Relaxed structures: WMoSTe3

Sheets with different numbers of (100) layers were taken from layered WMoSTe3, stacked as in the bulk. Indices refer to the conventional cell of the ordered crystal (Cm). Each sheet stands free in vacuum, and its atoms and in-plane lattice relaxed.

WMoSTe3 (Cm), relaxed in PBE+D3(BJ) (VASP):
{"group": "Cm", "cell": {"a": 13.595, "b": 3.412, "c": 5.899, "beta": 97.45}, "sites": [["Mo", "2a", 0.495, 0, 0.1538], ["S", "2a", 0.3852, 0, 0.7984], ["Te", "2a", 0.1287, 0, 0.3751], ["Te", "2a", 0.1378, 0.5, 0.8714], ["Te", "2a", 0.3591, 0.5, 0.2912], ["W", "2a", 0.4932, 0.5, 0.6765]]}

A sheet of WMoSTe3 (Cm), 1 layer, relaxed in PBE+D3(BJ) (VASP):
6
Lattice="3.4114 0 0 0 5.8961 0 0 0 16.7556" pbc="T T F"
Te 1.706 4.912 6.509
Te 0 1.97 6.609
Mo 1.706 0.931 8.43
W 0 3.984 8.435
S 1.706 4.904 9.886
Te 0 1.97 10.287

A sheet of WMoSTe3 (Cm), 2 layers, relaxed in PBE+D3(BJ) (VASP):
12
Lattice="3.4114 0 0 0 5.8967 0 0 0 23.4954" pbc="T T F"
Te 1.706 4.911 6.49
Te 0 1.973 6.594
Mo 1.706 0.926 8.411
W 0 3.991 8.419
S 1.706 4.905 9.879
Te 0 1.971 10.251
Te 0 5.778 13.258
Te 1.706 2.862 13.378
Mo 0 1.803 15.182
W 1.706 4.873 15.201
S 0 5.789 16.649
Te 1.706 2.846 17.038

A sheet of WMoSTe3 (Cm), 3 layers, relaxed in PBE+D3(BJ) (VASP):
18
Lattice="3.4115 0 0 0 5.8969 0 0 0 30.2352" pbc="T T F"
Te 1.706 4.912 6.482
Te 0 1.974 6.586
Mo 1.706 0.927 8.403
W 0 3.992 8.411
S 1.706 4.906 9.87
Te 0 1.972 10.243
Te 0 5.777 13.24
Te 1.706 2.865 13.364
Mo 0 1.798 15.163
W 1.706 4.881 15.186
S 0 5.79 16.642
Te 1.706 2.847 17.001
Te 1.706 0.759 20.006
Te 0 3.741 20.125
Mo 1.706 2.681 21.929
W 0 5.751 21.948
S 1.706 0.771 23.397
Te 0 3.724 23.785
